Relaxed structures: CoPtPdNi

A uniaxial stress strained CoPtPdNi along [001]. Positive strain is tensile. Indices refer to the conventional cell of the ordered crystal (Cmmm). The atoms and the rest of the lattice relaxed, so that the only stress is the imposed one.

CoPtPdNi (Cmmm), +0.5% uniaxial strain along [001], spin-polarized, relaxed in PBE (VASP):
{"group": "Cmmm", "cell": {"a": 7.485, "b": 10.672, "c": 2.697}, "sites": [["Co", "4g", 0.2332, 0, 0], ["Ni", "4j", 0, 0.1166, 0.5], ["Pd", "4j", 0, 0.3794, 0.5], ["Pt", "4e", 0.25, 0.25, 0]]}

CoPtPdNi (Cmmm), +1% uniaxial strain along [001], spin-polarized, relaxed in PBE (VASP):
{"group": "Cmmm", "cell": {"a": 7.464, "b": 10.669, "c": 2.71}, "sites": [["Co", "4g", 0.2331, 0, 0], ["Ni", "4j", 0, 0.1166, 0.5], ["Pd", "4j", 0, 0.3794, 0.5], ["Pt", "4e", 0.25, 0.25, 0]]}

CoPtPdNi (Cmmm), +1.5% uniaxial strain along [001], spin-polarized, relaxed in PBE (VASP):
{"group": "Cmmm", "cell": {"a": 7.443, "b": 10.666, "c": 2.724}, "sites": [["Co", "4g", 0.2329, 0, 0], ["Ni", "4j", 0, 0.1166, 0.5], ["Pd", "4j", 0, 0.3794, 0.5], ["Pt", "4e", 0.25, 0.25, 0]]}

CoPtPdNi (Cmmm), +1.5% uniaxial strain along [001], other dimensions held, spin-polarized, relaxed in PBE (VASP):
{"group": "Cmmm", "cell": {"a": 7.505, "b": 10.675, "c": 2.724}, "sites": [["Co", "4g", 0.2331, 0, 0], ["Ni", "4j", 0, 0.1167, 0.5], ["Pd", "4j", 0, 0.379, 0.5], ["Pt", "4e", 0.25, 0.25, 0]]}
